Relaxed structures: WB4

In strained WB4, one B atom in 32 was replaced by C or Si. All runs used one cell of 40 atoms, in which the atoms and the lattice normal to the strained plane relaxed.

C substituting for B in WB4 (Immm), under +1.5% of biaxial strain in the (001) plane, 1 in 32, relaxed in PBEsol:
40
Lattice="0 -5.038 -5.7467 0 -5.0139 5.7258 -6.0036 5.026 0.0104" pbc="T T T"
B -1.504 -3.474 -4.865
B -4.503 -1.54 -4.825
B -0.005 -4.052 -3.786
B -3.001 -4.046 -3.789
B -5.997 -0.965 -3.755
B -3.008 -0.965 -3.755
W -4.503 -2.535 -2.855
W -1.505 -2.519 -2.871
B -0.001 -6.022 -1.971
B -2.969 -4.106 -2.021
B -3 -0.996 -1.96
B -5.995 0.937 -1.994
B -1.509 -6.593 -0.886
C -4.503 -3.484 -0.875
B -1.492 -3.498 -0.911
B -1.492 -1.567 -0.876
B -4.503 1.523 -0.906
B -4.503 -1.626 -0.839
W -5.98 -5.007 -0.02
W -3.025 -5.007 -0.02
W -5.998 -0.006 0.001
W -3.007 -0.006 0.001
B -4.503 -3.393 0.788
B -1.507 -6.552 0.894
B -1.498 -3.462 0.871
B -1.495 -1.526 0.905
B -4.503 1.571 0.883
B -4.503 -1.456 0.955
B -0.001 -4.034 1.947
B -0.009 -5.969 1.983
B -2.996 -4.04 1.951
B -2.992 -0.943 1.993
W -4.503 -2.509 2.85
W -1.496 -2.507 2.865
B -3.01 -4.077 3.732
B -0.033 -4.094 3.715
B -6 -0.979 3.776
B -3.005 -0.979 3.776
B -1.51 -3.486 4.825
B -4.503 -1.559 4.853

Si substituting for B in WB4 (Immm), under +1.5% of biaxial strain in the (001) plane, 1 in 32, relaxed in PBEsol:
40
Lattice="0 -5.0094 -5.7805 0 -5.0426 5.8093 -6.0036 5.026 -0.0144" pbc="T T T"
B -1.497 -3.481 -4.87
B -4.503 -1.576 -4.94
B -0.027 -6.026 -3.812
B -2.998 -4.05 -3.8
B -2.975 -1.001 -3.827
B -0.022 -4.114 -3.718
W -4.503 -2.477 -2.946
W -1.498 -2.509 -2.893
B -0.014 -5.919 -2.033
B -2.93 -4.093 -2.03
B -2.988 -0.893 -2.048
B -0.012 -3.995 -1.932
B -4.503 -1.32 -1.016
B -1.482 -6.562 -0.903
B -1.501 -3.453 -0.877
B -1.519 -1.536 -0.918
B -4.503 1.59 -0.875
Si -4.503 -3.325 -0.77
W -2.969 -5.055 0.031
W -0.009 -5.019 0.012
W -2.992 0.007 -0.002
W -0.033 -0.029 0.016
B -4.503 -1.61 0.837
B -1.478 -6.604 0.904
B -1.505 -3.498 0.925
B -1.524 -1.578 0.889
B -4.503 1.52 0.904
B -4.503 -3.685 1.156
B -0.004 -4.066 1.995
B -5.994 -0.996 1.974
B -3.012 -0.996 1.974
B -2.98 -4.131 2.077
W -4.503 -2.518 2.932
W -1.504 -2.526 2.901
B -0.004 -5.992 3.803
B -0.072 -4.109 3.765
B -2.998 -0.966 3.789
B -2.989 -4.012 3.863
B -1.501 -3.47 4.918
B -4.503 -1.527 4.876
